Computed properties of NbIrCuAl (P-43m)

NbIrCuAl was derived from NbIrCuAl (F-43m) by rearranging the Al and Nb atoms into a pattern of space group P-43m.

We optimised the atoms and lattice with plane-wave r2SCAN in VASP, keeping the symmetry. We then ran LDA (Quantum ESPRESSO) on the result. For comparison we relaxed it with PBEsol (VASP) and the machine-learned potential PET-OMAD-S.

Computing times, on virtual CPUs of a shared Intel Xeon server
Method | k-points | One run
r2SCAN (VASP) | 5×5×5 | not given
r2SCAN (GPAW) | 5×5×5 | 2.7 min on 6 CPUs
PBEsol (VASP) | 5×5×5 | not given
LDA (Quantum ESPRESSO) | 5×5×5 | not given
rSCAN (VASP) | 5×5×5 | not given
PET-OMAD-S | n/a | under 1 s on 1 CPU
PBEsol+DMFT (w2dynamics) | 6×6×6 | not given
One run is the wall time to compute the 16-atom cell from scratch, at fixed geometry with those k-points, plus any analysis of its bands, orbitals and charges, which differs between methods. DMFT's k-points and times are for primitive cells, which can have fewer atoms, and one run covers its bands and all the iterations of its loop.

The density of states is a broadened average over interpolated bands, and can be 20% or more from the value at the Fermi level itself.

The crystal is cubic (P-43m). Its primitive cell in extended XYZ format, in Å:
16
Lattice="0 -6.2051 0 -6.2051 0 0 0 0 -6.2051" pbc="T T T"
Al -3.103 -3.103 -3.103
Al 0 -3.103 0
Al -3.103 0 0
Al -3.103 -3.103 0
Nb 0 0 -3.103
Nb 0 0 0
Nb -3.103 0 -3.103
Nb 0 -3.103 -3.103
Cu -4.492 -4.492 -4.816
Cu -1.714 -4.492 -1.389
Cu -4.492 -1.714 -1.389
Cu -1.714 -1.714 -4.816
Ir -1.465 -1.465 -1.637
Ir -4.74 -1.465 -4.568
Ir -1.465 -4.74 -4.568
Ir -4.74 -4.74 -1.637

Property | Method and value
Formation energy (eV/atom) | r2SCAN gives −0.462, PBEsol gives −0.388, PET-OMAD-S gives −0.396
Volume per atom (Å³) | r2SCAN gives 14.93, PBEsol gives 14.68, PET-OMAD-S gives 14.45
Density of states within 0.4 eV of E_F (states/eV per atom) | r2SCAN gives 0.41, PBEsol gives 0.53, LDA gives 0.52

It has no band gap in r2SCAN, and the states at the Fermi level are mainly Nb d and Ir d. Dynamical mean-field theory (PBEsol+DMFT in w2dynamics; U = 3 eV and J = 0.48 eV on Nb d) describes the paramagnet at 600 K. Such results depend on U and J. The paramagnet is a Fermi liquid. It has a mass enhancement of 1.1 and no large unscreened d moment.

At 0 K, PET-OMAD-S finds it unstable against strain. In r2SCAN another ordering, of space group F-43m, lies 105 meV/atom lower.